Trigonal SrHfP2O8 from first principles

The starting structure is a calculated one from the Alexandria database (agm004879952).

The geometry is from PBEsol (our DFT code, 420 eV cutoff) under symmetry constraints. Values from the hybrid HSE06 (our DFT code) and the hybrid HISS+SOC (our DFT code) follow a separate relaxation.

Computing times, on virtual CPUs of a shared AMD EPYC server
Method | k-points | One run
PBEsol (our DFT code) | 5×5×3 | 18 s on 1 CPU
r2SCAN (VASP) | 5×5×3 | not given
HSE06 (our DFT code) | 3×3×2 | 47 s on 1 CPU
HISS+SOC (our DFT code) | 3×3×2 | 2.9 min on 2 CPUs
One run is the wall time to compute the 12-atom cell from scratch, at fixed geometry with those k-points, plus any analysis of its bands, orbitals and charges, which differs between methods. Semilocal runs correct the energies, forces and stresses of HSE06 (our DFT code) and HISS+SOC (our DFT code) for a coarse k-mesh, and a single run's time leaves them out.

The relaxed crystal lies within 0.1 Å of the higher symmetry P-3m1. In a test of crystals so near a higher symmetry, about one in twenty had stopped over 1 meV per atom short of its minimum. The formation energy's elemental references include orthorhombic P. HISS is a doubly range-separated hybrid on PBE, with exact exchange only at middle range. The HSE06 k-mesh is coarse, which can put its gap about 0.05 eV off.

{"space_group": "P-3 (No. 147)", "abc_angstrom": [5.229, 5.229, 7.028], "angles": [90, 90, 120], "sites": [["O", "2d", 0.3333, 0.6667, 0.0197], ["O", "6g", 0.1643, 0.3473, 0.3143], ["P", "2d", 0.3333, 0.6667, 0.234], ["Sr", "1a", 0, 0, 0], ["Hf", "1b", 0, 0, 0.5]]}

At 0 K, PBEsol finds it unstable, with imaginary vibration at the zone centre (down to 52i cm⁻¹).

Property | Method and value
Band gap (eV) | PBEsol gives 4.21, HSE06 gives 6.03, HISS+SOC gives 6.97
Formation energy (eV/atom) | PBEsol gives −2.888, HSE06 gives −2.957
Volume per atom (Å³) | PBEsol gives 13.87, HSE06 gives 14.11, HISS+SOC gives 13.92
Bulk modulus (GPa) | PBEsol gives 57, HSE06 gives 67, HISS+SOC gives 76
Harmonic-mean electron mass (m_e) | PBEsol gives 0.672, HSE06 gives 0.698, HISS+SOC gives 0.698

In PBEsol the gap is indirect; the valence edge is mainly O p; the conduction edge is mainly Hf d. VdW-DF3-opt1 in the program Quantum ESPRESSO disagrees on the harmonic-mean electron mass, giving 1.095 m_e.